Crystal record: CsRbH4N2 (Pm)

This crystal was modelled from CsKH4N2 (Pm) by replacing K by Rb.

Method
Our DFT code relaxed the cell in PBEsol, with our DFT code's soft PAW datasets, plane waves to 420 eV, Gaussian smearing of 0.02 eV. That geometry also served for the hybrid HSE06 (our DFT code). A copy was also relaxed with the machine-learned potential PET-OMAD-S and r2SCAN (our DFT code).

Computing times, on virtual CPUs of a shared Intel Xeon server
Method | k-points | One run
PBEsol (our DFT code) | 5×7×4 | 79 s on 1 CPU
r2SCAN (our DFT code) | 5×7×4 | 34 s on 1 CPU
rMS-RPBEl (VASP) | 5×7×4 | not given
HSE06 (our DFT code) | 3×4×3 | 1.8 min on 1 CPU
HSE12 (VASP) | 3×4×3 | not given
RPA@r2SCAN (VASP) | n/a | not given
PET-OMAD-S | n/a | under 1 s on 1 CPU
One run is the wall time to compute the 8-atom cell from scratch, at fixed geometry with those k-points, plus any analysis of its bands, orbitals and charges, which differs between methods. The RPA's time for a cell covers about twenty starts of its program, on the primitive cell and several k-meshes, which count as one run.

Structure
data_CsRbH4N2
_symmetry_space_group_name_H-M 'Pm'
_symmetry_Int_Tables_number 6
_cell_length_a 4.96
_cell_length_b 4.053
_cell_length_c 6.488
_cell_angle_alpha 90
_cell_angle_beta 100.33
_cell_angle_gamma 90
loop_
_atom_site_label
_atom_site_fract_x
_atom_site_fract_y
_atom_site_fract_z
H1 0.45 0.3028 0.8351
H2 0.1407 0.1966 0.576
N1 0.0945 0 0.4739
N2 0.524 0.5 0.93
Rb1 0.5996 0.5 0.4049
Cs1 0.9942 0 0.0052

Properties
Property | PBEsol | HSE06 | PET-OMAD-S | r2SCAN
Band gap (eV) | 1.96 | 3.37 | n/a | 2.49
Formation energy (eV/atom) | −0.385 | n/a | −0.401 | −0.399
Volume per atom (Å³) | 16.04 | n/a | 15.91 | 16.64
Mean static permittivity | n/a | n/a | n/a | 19.7
Bulk modulus (GPa) | 14 | n/a | 12 | 14
Harmonic-mean electron mass (m_e) | 0.387 | n/a | n/a | 0.412
Mean electronic permittivity | 2.96 | n/a | n/a | 2.67

In PBEsol the gap is direct; the valence edge is mainly N p. Local-orbital PBEsol in the program SIESTA disagrees on the formation energy, giving −0.539 eV/atom. The cohesive energies that follow leave out zero-point motion and spin-orbit coupling. Auxiliary-field quantum Monte Carlo (AFQMC, in our DFT code with VASP) gives a cohesive energy of 2.98 ± 0.05 eV/atom at the PBEsol geometry, while PBEsol gives 3.10, r2SCAN gives 2.93, Hartree-Fock gives 1.73 and the RPA on Hartree-Fock's orbitals gives 2.70.

Experiment
A sample of this composition has been made, with a cell that fits Fm-3m (Le et al., 2025).

Stability
At 0 K, PBEsol finds no imaginary vibration at the zone centre. The RPA's numerical error is about 5 meV per atom in a crystal with a clear gap and 15 in one without, or at times three times that, so it doesn't resolve smaller differences. In RPA@r2SCAN (VASP), at the PBEsol geometry and so with some strain energy, this crystal's formation energy from the elements is −0.339 eV/atom.